Relaxed structures: C3H5AuClN

Hydrostatic pressure was applied to C3H5AuClN. The atoms and the lattice relaxed at each pressure.

C3H5AuClN (P21/m), at 2 GPa, relaxed in HSE06+D3 (VASP):
{"group": "P2_1/m", "cell": {"a": 4.141, "b": 6.05, "c": 9.886, "beta": 95.36}, "sites": [["Au", "2e", 0.1306, 0.75, 0.0662], ["C", "2e", 0.3393, 0.75, 0.9008], ["C", "2e", 0.3685, 0.75, 0.5551], ["C", "2e", 0.3871, 0.25, 0.3214], ["Cl", "2e", 0.1138, 0.25, 0.738], ["H", "2e", 0.496, 0.75, 0.4637], ["H", "4f", 0.2158, 0.6036, 0.5535], ["H", "4f", 0.2325, 0.1035, 0.3187], ["N", "2e", 0.4615, 0.75, 0.8008]]}

C3H5AuClN (P21/m), at 2 GPa, relaxed in r2SCAN+D3(BJ) (our DFT code):
{"group": "P2_1/m", "cell": {"a": 4.057, "b": 5.932, "c": 9.839, "beta": 96.32}, "sites": [["Au", "2e", 0.12, 0.75, 0.0643], ["C", "2e", 0.3356, 0.75, 0.9014], ["C", "2e", 0.3644, 0.75, 0.5535], ["C", "2e", 0.3849, 0.25, 0.3204], ["Cl", "2e", 0.1326, 0.25, 0.7396], ["H", "2e", 0.4949, 0.75, 0.4627], ["H", "4f", 0.2088, 0.6007, 0.551], ["H", "4f", 0.2272, 0.1004, 0.3167], ["N", "2e", 0.46, 0.75, 0.8014]]}

C3H5AuClN (P21/m), at 4 GPa, relaxed in HSE06+D3 (VASP):
{"group": "P2_1/m", "cell": {"a": 3.97, "b": 5.86, "c": 9.818, "beta": 95.87}, "sites": [["Au", "2e", 0.1225, 0.75, 0.0669], ["C", "2e", 0.3375, 0.75, 0.9004], ["C", "2e", 0.3624, 0.75, 0.5512], ["C", "2e", 0.3845, 0.25, 0.3236], ["Cl", "2e", 0.1302, 0.25, 0.7365], ["H", "2e", 0.4966, 0.75, 0.4602], ["H", "4f", 0.2035, 0.599, 0.5488], ["H", "4f", 0.2235, 0.0988, 0.3206], ["N", "2e", 0.4586, 0.75, 0.7987]]}

C3H5AuClN (P21/m), at 4 GPa, relaxed in r2SCAN+D3(BJ) (our DFT code):
{"group": "P2_1/m", "cell": {"a": 3.906, "b": 5.784, "c": 9.8, "beta": 96.54}, "sites": [["Au", "2e", 0.1173, 0.75, 0.0658], ["C", "2e", 0.3364, 0.75, 0.9015], ["C", "2e", 0.3605, 0.75, 0.5507], ["C", "2e", 0.3812, 0.25, 0.3222], ["Cl", "2e", 0.1426, 0.25, 0.737], ["H", "2e", 0.4973, 0.75, 0.4603], ["H", "4f", 0.1993, 0.597, 0.5475], ["H", "4f", 0.2178, 0.0965, 0.3181], ["N", "2e", 0.4586, 0.75, 0.7998]]}

C3H5AuClN (P21/m), at 8 GPa, relaxed in HSE06+D3 (VASP):
{"group": "P2_1/m", "cell": {"a": 3.767, "b": 5.63, "c": 9.73, "beta": 96.5}, "sites": [["Au", "2e", 0.1181, 0.75, 0.0691], ["C", "2e", 0.3405, 0.75, 0.9015], ["C", "2e", 0.3578, 0.75, 0.5478], ["C", "2e", 0.377, 0.25, 0.3247], ["Cl", "2e", 0.1468, 0.25, 0.7335], ["H", "2e", 0.4994, 0.25, 0.5428], ["H", "4f", 0.1908, 0.5932, 0.5441], ["H", "4f", 0.2076, 0.0927, 0.3206], ["N", "2e", 0.4602, 0.75, 0.7979]]}

C3H5AuClN (P21/m), at 8 GPa, relaxed in r2SCAN+D3(BJ) (our DFT code):
{"group": "P2_1/m", "cell": {"a": 3.71, "b": 5.592, "c": 9.758, "beta": 96.73}, "sites": [["Au", "2e", 0.1129, 0.75, 0.0684], ["C", "2e", 0.3377, 0.75, 0.9026], ["C", "2e", 0.3559, 0.75, 0.5483], ["C", "2e", 0.377, 0.25, 0.3232], ["Cl", "2e", 0.1548, 0.25, 0.733], ["H", "2e", 0.4967, 0.25, 0.5411], ["H", "4f", 0.1867, 0.5922, 0.5438], ["H", "4f", 0.2054, 0.0915, 0.3185], ["N", "2e", 0.4557, 0.75, 0.7986]]}
